Orthorhombic TaCoNiCu from first principles

This crystal was built from TaRuNiCu (Pmmm) by replacing Ru by Co.

Method
The geometry is from r2SCAN (our DFT code, 500 eV cutoff) under symmetry constraints. Values from the hybrid HSE06 (our DFT code) and PBEsol (our DFT code) follow a separate relaxation.

Computing times, on virtual CPUs of a shared AMD EPYC server
Method | k-points | One run
r2SCAN (our DFT code) | 11×10×10 | 64 s on 1 CPU
PBEsol (our DFT code) | 11×10×10 | 54 s on 1 CPU
mBEEF (VASP) | 11×10×10 | not given
r2SCAN+rVV10 (our DFT code) | 11×10×10 | 29 s on 1 CPU
HSE06 (our DFT code) | 9×8×8 | 38 s on 4 CPUs
HSE12 (our DFT code) | 9×8×8 | 43 s on 4 CPUs
RPA@r2SCAN (VASP) | n/a | not given
One run is the wall time to compute the 4-atom cell from scratch, at fixed geometry with those k-points, plus any analysis of its bands, orbitals and charges, which differs between methods. The RPA's time for a cell covers about twenty starts of its program, on the primitive cell and several k-meshes, which count as one run.

The properties listed below are for a state with no moment on Co or Ni. HSE06 tends to make a metal's bands too wide and its moments too large, so a GGA is often nearer to measurement. The density of states is a broadened average over interpolated bands, and can be 20% or more from the value at the Fermi level itself. A review of the runs doubts the density of states, formation energy and volume per atom from HSE06 (our DFT code) and HSE12 (our DFT code), as a missing or small moment may come from starting with too little spin, or none.

Structure
data_TaCoNiCu
_symmetry_space_group_name_H-M 'Pmmm'
_symmetry_Int_Tables_number 47
_cell_length_a 3.408
_cell_length_b 3.702
_cell_length_c 3.899
_cell_angle_alpha 90
_cell_angle_beta 90
_cell_angle_gamma 90
loop_
_atom_site_label
_atom_site_fract_x
_atom_site_fract_y
_atom_site_fract_z
Ni1 0.5 0 0.5
Cu1 0 0.5 0.5
Co1 0.5 0.5 0
Ta1 0 0 0

Properties
Formation energy (eV/atom): r2SCAN gives 0.015, HSE06 gives 0.183, PBEsol gives −0.080
Volume per atom (Å³): r2SCAN gives 12.30, HSE06 gives 12.30, PBEsol gives 12.17
Bulk modulus (GPa): PBEsol gives 230
Density of states at E_F (states/eV per atom): r2SCAN gives 1.22, HSE06 gives 0.74, PBEsol gives 1.33
Shear modulus (GPa): PBEsol gives 42
Debye temperature from elasticity (K): PBEsol gives 270

It has no band gap in r2SCAN, and the states at the Fermi level are mainly Ta d, Co d and Ni d. It has none in HSE06 or HSE12 either. The machine-learned potential PET-OMat-S disagrees on the shear modulus, giving 58 GPa.

Stability
At 0 K, r2SCAN finds no imaginary vibration at the zone centre, though HSE06 finds it unstable against strain. The RPA's numerical error is about 5 meV per atom in a crystal with a clear gap and 15 in one without, or at times three times that, so it doesn't resolve smaller differences. Its formation energies count from magnetic elements whose own energies can be 0.1 to 0.2 eV per atom off. In RPA@r2SCAN (VASP), at the r2SCAN geometry, this crystal's formation energy from the elements is −0.003 eV/atom.